W3SO12 (Pmmm)

W3SO12 was derived from W3MoO12 (Pmmm; itself made from WO3 by substitution) by replacing Mo by Cr, then replacing Cr by S.

Quantum ESPRESSO relaxed the cell in PBE, with PseudoDojo 0.4.1 norm-conserving PBE pseudopotentials, cutoffs of 90 Ry for the orbitals and 360 Ry for the density, and Gaussian smearing of 0.1 eV. A copy was also relaxed with the machine-learned potential MACE-MPA-0.

Computing times, on virtual CPUs of a shared server
Method | k-points | One run
PBE (Quantum ESPRESSO) | 9×6×3 | 4.5 min on 16 CPUs
r2SCAN (VASP) | 9×6×3 | not given
MACE-MPA-0 | n/a | under 1 s on 1 CPU
One run is the wall time to compute the 16-atom cell from scratch, at fixed geometry with those k-points, plus any analysis of its bands, orbitals and charges, which differs between methods.

A machine-learned potential finds that this structure, once disturbed, distorts and gains at least 287 meV per atom. The density of states is a broadened average over interpolated bands, and can be 20% or more from the value at the Fermi level itself. The formation energy's elemental references include the S8 molecule.

The crystal is orthorhombic (Pmmm). Its primitive cell in extended XYZ format, in Å:
16
Lattice="3.7774 0 0 0 0 -5.1791 0 10.3866 0" pbc="T T T"
O 0 1.379 -1.316
O 0 9.007 -1.316
O 1.889 0 0
O 0 9.007 -3.863
O 0 6.324 -4.029
O 1.889 7.562 -2.59
O 0 6.324 -1.15
O 0 4.063 -1.15
O 1.889 5.193 0
O 0 4.063 -4.029
O 0 1.379 -3.863
O 1.889 2.825 -2.59
S 0 5.193 0
W 0 0 0
W 0 7.62 -2.59
W 0 2.766 -2.59

At 0 K, MACE-MPA-0 finds it unstable, with imaginary vibration at the zone centre (down to 613i cm⁻¹).

Method | Formation energy (eV/atom) | Volume per atom (Å³) | Density of states within 0.4 eV of E_F (states/eV per atom)
PBE | −1.557 | 12.70 | 0.21
MACE-MPA-0 | n/a | 13.03 | n/a

It has no band gap in PBE, and the states at the Fermi level are mainly O p and W d.